Relaxed structures: Y4BiAsTe2

One point defect at a time was put into Y4BiAsTe2: As vacancy; Bi vacancy. The perfect cell has 32 atoms. Its lattice was held, and the atoms relaxed.

Y4BiAsTe2 (P2/m), relaxed in r2SCAN (VASP):
{"group": "P2/m", "cell": {"a": 7.524, "b": 4.306, "c": 7.531, "beta": 109.18}, "sites": [["As", "1f", 0, 0.5, 0.5], ["Bi", "1a", 0, 0, 0], ["Te", "1e", 0.5, 0.5, 0], ["Te", "1g", 0.5, 0, 0.5], ["Y", "2m", 0.2242, 0, 0.7258], ["Y", "2n", 0.2336, 0.5, 0.2624]]}

Y4BiAsTe2 (P2/m), relaxed in PBEsol (GPAW):
{"group": "P2/m", "cell": {"a": 7.397, "b": 4.244, "c": 7.437, "beta": 109.19}, "sites": [["As", "1f", 0, 0.5, 0.5], ["Bi", "1a", 0, 0, 0], ["Te", "1e", 0.5, 0.5, 0], ["Te", "1g", 0.5, 0, 0.5], ["Y", "2m", 0.2264, 0, 0.7264], ["Y", "2n", 0.2363, 0.5, 0.2634]]}

A neutral As vacancy in Y4BiAsTe2 (P2/m), 32-atom cell, relaxed in r2SCAN (VASP):
{"group": "C2/m", "cell": {"a": 15.048, "b": 17.224, "c": 8.723, "beta": 125.38}, "sites": [["As", "2c", 0, 0, 0.5], ["As", "4h", 0, 0.2506, 0.5], ["Bi", "8j", 0.2485, 0.3756, 0.9969], ["Te", "2a", 0, 0, 0], ["Te", "2b", 0, 0.5, 0], ["Te", "4g", 0, 0.2488, 0], ["Te", "8j", 0.2498, 0.3752, 0.4997], ["Y", "4i", 0.235, 0, 0.7373], ["Y", "4i", 0.2489, 0.5, 0.7484], ["Y", "8j", 0.0002, 0.3697, 0.2672], ["Y", "8j", 0.0008, 0.1251, 0.7239], ["Y", "8j", 0.2339, 0.2489, 0.7354]]}

A neutral As vacancy in Y4BiAsTe2 (P2/m), 32-atom cell, relaxed in PBEsol (GPAW):
{"group": "C2/m", "cell": {"a": 14.795, "b": 16.977, "c": 8.595, "beta": 125.19}, "sites": [["As", "2c", 0, 0, 0.5], ["As", "4h", 0, 0.2505, 0.5], ["Bi", "8j", 0.2487, 0.3755, 0.9974], ["Te", "2a", 0, 0, 0], ["Te", "2b", 0, 0.5, 0], ["Te", "4g", 0, 0.2483, 0], ["Te", "8j", 0.2497, 0.3752, 0.4998], ["Y", "4i", 0.2361, 0, 0.7362], ["Y", "4i", 0.2498, 0, 0.2515], ["Y", "8j", 0.0002, 0.1249, 0.2754], ["Y", "8j", 0.0007, 0.3693, 0.2651], ["Y", "8j", 0.235, 0.249, 0.7343]]}

A neutral Bi vacancy in Y4BiAsTe2 (P2/m), 32-atom cell, relaxed in r2SCAN (VASP):
{"group": "C2/m", "cell": {"a": 15.048, "b": 17.224, "c": 8.723, "beta": 125.38}, "sites": [["As", "8j", 0.2486, 0.3744, 0.5015], ["Bi", "2b", 0, 0.5, 0], ["Bi", "4g", 0, 0.2474, 0], ["Te", "2c", 0, 0, 0.5], ["Te", "2d", 0, 0.5, 0.5], ["Te", "4h", 0, 0.2439, 0.5], ["Te", "8j", 0.2482, 0.1237, 0.9987], ["Y", "4i", 0.2426, 0, 0.2667], ["Y", "4i", 0.2494, 0, 0.7191], ["Y", "8j", 0.0128, 0.3732, 0.2625], ["Y", "8j", 0.0155, 0.1188, 0.2571], ["Y", "8j", 0.2489, 0.2506, 0.2731]]}

A neutral Bi vacancy in Y4BiAsTe2 (P2/m), 32-atom cell, relaxed in PBEsol (GPAW):
{"group": "C2/m", "cell": {"a": 14.795, "b": 16.977, "c": 8.595, "beta": 125.19}, "sites": [["As", "8j", 0.2497, 0.3749, 0.5027], ["Bi", "2b", 0, 0.5, 0], ["Bi", "4g", 0, 0.2482, 0], ["Te", "2c", 0, 0, 0.5], ["Te", "2d", 0, 0.5, 0.5], ["Te", "4h", 0, 0.2434, 0.5], ["Te", "8j", 0.249, 0.1241, 0.9991], ["Y", "4i", 0.2445, 0, 0.2659], ["Y", "4i", 0.2488, 0, 0.7212], ["Y", "8j", 0.0126, 0.3732, 0.2648], ["Y", "8j", 0.0134, 0.1197, 0.2563], ["Y", "8j", 0.2496, 0.2505, 0.2729]]}
